Relaxed structures: Ta2W2S7Te

One point defect at a time was put into Ta2W2S7Te: S vacancy (site 6 of 7); Ta vacancy (6-fold site); W vacancy (6-fold site). The perfect cell has 24 atoms. Its lattice was held, and the atoms relaxed.

Ta2W2S7Te (P1), relaxed in r2SCAN+D3(BJ):
24
Lattice="0 6.4681 0 1.1642 3.234 -5.5961 -13.0199 1.617 0.1001" pbc="T T T"
Te -6.735 6.467 -5.322
Te -6.735 9.701 -5.322
S -0.514 4.852 -5.028
S -0.514 8.086 -5.028
Ta -2.23 3.235 -4.396
Ta -2.23 6.469 -4.396
W -9.117 6.467 -3.896
W -9.117 9.701 -3.896
S -10.83 4.85 -3.345
S -10.83 8.084 -3.345
S -4.125 3.235 -2.808
S -4.125 6.469 -2.808
S -7.817 4.85 -2.687
S -7.817 8.084 -2.687
S -1.129 3.235 -2.187
S -1.129 6.469 -2.187
W -2.817 1.618 -1.574
W -2.817 4.852 -1.574
Ta -9.727 4.85 -1.181
Ta -9.727 8.084 -1.181
S -11.376 3.233 -0.485
S -11.376 6.467 -0.485
S -4.715 1.618 -0.068
S -4.715 4.852 -0.068

Ta2W2S7Te (started in P1), relaxed in rVV10 (doubtful: it relaxed to a cell whose proportions differ from the given one's by over 8%):
{"group": "Cm", "cell": {"a": 26.246, "b": 3.281, "c": 5.791, "beta": 102.27}, "sites": [["S", "2a", 0.0561, 0, 0.3866], ["S", "2a", 0.058, 0.5, 0.8977], ["S", "2a", 0.1784, 0, 0.5098], ["S", "2a", 0.3177, 0, 0.9802], ["S", "2a", 0.3182, 0.5, 0.4904], ["S", "2a", 0.4396, 0.5, 0.6069], ["S", "2a", 0.4404, 0, 0.0992], ["Ta", "2a", 0.1163, 0, 0.7761], ["Ta", "2a", 0.379, 0.5, 0.21], ["Te", "2a", 0.1992, 0.5, 0.039], ["W", "2a", 0.1181, 0.5, 0.2911], ["W", "2a", 0.379, 0, 0.7131]]}

A neutral S vacancy (site 6 of 7) in Ta2W2S7Te (P1), 24-atom cell, relaxed in r2SCAN+D3(BJ):
23
Lattice="0 6.4681 0 1.1642 3.234 -5.5961 -13.0199 1.617 0.1001" pbc="T T T"
Te -6.826 6.468 -5.357
Te -6.651 9.703 -5.338
S -0.511 4.851 -5.037
S -0.516 8.085 -5.039
Ta -2.229 3.235 -4.407
Ta -2.23 6.466 -4.406
W -9.094 9.703 -4.025
W -9.116 6.469 -3.874
S -10.797 4.81 -3.341
S -10.797 8.127 -3.341
S -4.122 3.232 -2.817
S -4.126 6.469 -2.82
S -7.85 4.808 -2.663
S -7.85 8.129 -2.663
S -1.13 3.234 -2.197
S -1.13 6.467 -2.197
W -2.817 1.615 -1.582
W -2.82 4.852 -1.584
Ta -9.741 4.984 -1.079
Ta -9.741 7.953 -1.079
S -11.349 3.234 -0.465
S -4.716 1.618 -0.078
S -4.715 4.85 -0.077

A neutral S vacancy (site 6 of 7) in Ta2W2S7Te (P1), 24-atom cell, relaxed in rVV10 (doubtful: it relaxed to a cell whose proportions differ from the given one's by over 8%):
23
Lattice="0 6.5625 0 1.1802 3.2812 -5.6693 -13.1227 1.6406 0.1171" pbc="T T T"
Te -6.858 6.564 -5.406
Te -6.67 9.845 -5.396
S -0.494 4.921 -5.099
S -0.498 8.202 -5.1
Ta -2.235 3.281 -4.459
Ta -2.236 6.561 -4.458
W -9.172 9.845 -4.065
W -9.196 6.564 -3.911
S -10.902 4.88 -3.374
S -10.902 8.248 -3.374
S -4.159 3.279 -2.853
S -4.164 6.562 -2.856
S -7.91 4.88 -2.684
S -7.91 8.247 -2.684
S -1.117 3.281 -2.222
S -1.116 6.56 -2.222
W -2.83 1.638 -1.603
W -2.833 4.922 -1.604
Ta -9.829 5.063 -1.083
Ta -9.829 8.064 -1.083
S -11.455 3.283 -0.463
S -4.756 1.641 -0.076
S -4.757 4.919 -0.075

A neutral Ta vacancy (6-fold site) in Ta2W2S7Te (P1), 24-atom cell, relaxed in r2SCAN+D3(BJ):
23
Lattice="0 6.4681 0 1.1642 3.234 -5.5961 -13.0199 1.617 0.1001" pbc="T T T"
S -3.375 4.697 -5.456
Te -6.733 6.416 -5.311
Te -6.72 9.648 -5.319
S -0.318 5.152 -5.194
S -0.531 8.152 -5.091
Ta -2.245 6.516 -4.483
W -9.122 6.423 -3.885
W -9.117 9.653 -3.905
S -10.835 4.798 -3.343
S -10.826 8.045 -3.335
S -7.821 4.8 -2.688
S -4.094 6.516 -2.748
S -7.815 8.039 -2.686
S -4.307 3.23 -2.571
S -1.261 3.389 -2.423
S -1.167 6.575 -2.201
W -2.841 1.785 -1.506
W -2.776 4.827 -1.522
Ta -9.726 4.815 -1.18
Ta -9.719 8.02 -1.172
S -11.355 3.182 -0.481
S -11.385 6.42 -0.485
S -4.785 4.732 -0.168

A neutral Ta vacancy (6-fold site) in Ta2W2S7Te (P1), 24-atom cell, relaxed in rVV10 (doubtful: it relaxed to a cell whose proportions differ from the given one's by over 8%):
23
Lattice="0 6.5625 0 1.1802 3.2812 -5.6693 -13.1227 1.6406 0.1171" pbc="T T T"
S -3.409 4.765 -5.532
Te -6.757 6.509 -5.367
Te -6.744 9.789 -5.373
S -0.309 5.224 -5.259
S -0.534 8.289 -5.153
Ta -2.261 6.609 -4.542
W -9.189 6.516 -3.921
W -9.185 9.793 -3.936
S -10.932 4.869 -3.371
S -10.921 8.161 -3.362
S -4.136 6.606 -2.789
S -7.868 4.87 -2.704
S -7.861 8.156 -2.702
S -4.34 3.275 -2.621
S -1.248 3.435 -2.444
S -1.164 6.671 -2.235
W -2.866 1.805 -1.532
W -2.793 4.898 -1.548
Ta -9.803 4.884 -1.178
Ta -9.795 8.138 -1.17
S -11.458 3.227 -0.472
S -11.487 6.514 -0.475
S -4.829 4.81 -0.161

A neutral W vacancy (6-fold site) in Ta2W2S7Te (P1), 24-atom cell, relaxed in r2SCAN+D3(BJ) (doubtful: the cell, or its vacuum, may be too small for this result):
23
Lattice="0 6.4681 0 1.1642 3.234 -5.5961 -13.0199 1.617 0.1001" pbc="T T T"
Te -6.708 6.465 -5.479
Te -6.697 9.706 -5.489
S -3.466 8.085 -5.404
S -0.509 8.085 -4.837
S -0.346 4.851 -4.531
Ta -2.18 3.381 -4.189
Ta -2.18 6.321 -4.189
W -9.076 9.702 -4.057
W -9.086 6.469 -4.044
S -10.786 4.842 -3.494
S -10.785 8.095 -3.497
S -4.391 3.799 -2.874
S -4.391 5.902 -2.874
S -7.793 4.85 -2.838
S -7.777 8.087 -2.842
S -1.386 3.123 -1.928
S -1.386 6.578 -1.928
W -2.757 4.851 -1.438
Ta -9.698 4.858 -1.329
Ta -9.692 8.08 -1.337
S -11.342 3.232 -0.633
S -11.354 6.471 -0.638
S -4.5 1.617 -0.1

A neutral W vacancy (6-fold site) in Ta2W2S7Te (P1), 24-atom cell, relaxed in rVV10 (doubtful: it relaxed to a cell whose proportions differ from the given one's by over 8%):
23
Lattice="0 6.5625 0 1.1802 3.2812 -5.6693 -13.1227 1.6406 0.1171" pbc="T T T"
Te -6.719 9.848 -5.557
Te -6.732 6.561 -5.548
S -3.497 8.203 -5.462
S -0.497 8.202 -4.887
S -0.338 4.922 -4.59
Ta -2.194 3.429 -4.237
Ta -2.195 6.413 -4.236
W -9.151 6.564 -4.092
W -9.141 9.844 -4.104
S -10.879 4.913 -3.535
S -10.877 8.214 -3.538
S -4.434 3.847 -2.894
S -7.84 4.922 -2.866
S -4.433 5.995 -2.893
S -7.822 8.205 -2.871
S -1.389 3.164 -1.948
S -1.386 6.672 -1.945
W -2.774 4.919 -1.442
Ta -9.776 4.929 -1.338
Ta -9.768 8.198 -1.346
S -11.445 3.28 -0.637
S -11.457 6.567 -0.641
S -4.55 1.641 -0.092
